Relaxed structures: Ti2HfCN2

In Ti2HfCN2, one C atom in 5 was replaced by B or Se. All runs used one cell of 30 atoms, in which the atoms and the lattice relaxed.

Ti2HfCN2 (I4/mmm), relaxed in r2SCAN (VASP):
{"group": "I4/mmm", "cell": {"a": 3.123, "c": 13.004}, "sites": [["C", "2a", 0, 0, 0], ["Hf", "2b", 0, 0, 0.5], ["N", "4e", 0, 0, 0.3291], ["Ti", "4e", 0, 0, 0.1684]]}

B substituting for C in Ti2HfCN2 (I4/mmm), 1 in 5, relaxed in r2SCAN (VASP):
{"group": "I4/m", "cell": {"a": 7.006, "c": 13.021}, "sites": [["B", "2a", 0, 0, 0], ["C", "8h", 0.0998, 0.2996, 0.5], ["Hf", "2b", 0, 0, 0.5], ["Hf", "8h", 0.1012, 0.3031, 0], ["N", "4e", 0, 0, 0.3298], ["N", "16i", 0.1004, 0.3012, 0.1713], ["Ti", "4e", 0, 0, 0.1686], ["Ti", "16i", 0.0991, 0.2995, 0.3311]]}

B substituting for C in Ti2HfCN2 (I4/mmm), 1 in 5, relaxed in PBEsol (VASP):
{"group": "I4/m", "cell": {"a": 6.955, "c": 12.94}, "sites": [["B", "2a", 0, 0, 0], ["C", "8h", 0.1001, 0.2998, 0.5], ["Hf", "2b", 0, 0, 0.5], ["Hf", "8h", 0.1014, 0.3035, 0], ["N", "4e", 0, 0, 0.3297], ["N", "16i", 0.1004, 0.301, 0.1713], ["Ti", "4e", 0, 0, 0.1698], ["Ti", "16i", 0.0999, 0.3002, 0.3309]]}

Se substituting for C in Ti2HfCN2 (I4/mmm), 1 in 5, relaxed in r2SCAN (VASP):
{"group": "I4/m", "cell": {"a": 7.16, "c": 13.107}, "sites": [["C", "8h", 0.107, 0.2972, 0.5], ["Hf", "2b", 0, 0, 0.5], ["Hf", "8h", 0.1098, 0.3245, 0], ["N", "4e", 0, 0, 0.3334], ["N", "16i", 0.0985, 0.2977, 0.171], ["Se", "2a", 0, 0, 0], ["Ti", "4e", 0, 0, 0.1907], ["Ti", "16i", 0.1225, 0.3125, 0.3314]]}

Se substituting for C in Ti2HfCN2 (I4/mmm), 1 in 5, relaxed in PBEsol (VASP):
{"group": "I4/m", "cell": {"a": 7.098, "c": 13.027}, "sites": [["C", "8h", 0.1076, 0.2973, 0.5], ["Hf", "2b", 0, 0, 0.5], ["Hf", "8h", 0.1088, 0.3241, 0], ["N", "4e", 0, 0, 0.3334], ["N", "16i", 0.0989, 0.2979, 0.171], ["Se", "2a", 0, 0, 0], ["Ti", "4e", 0, 0, 0.1898], ["Ti", "16i", 0.1187, 0.3104, 0.3314]]}
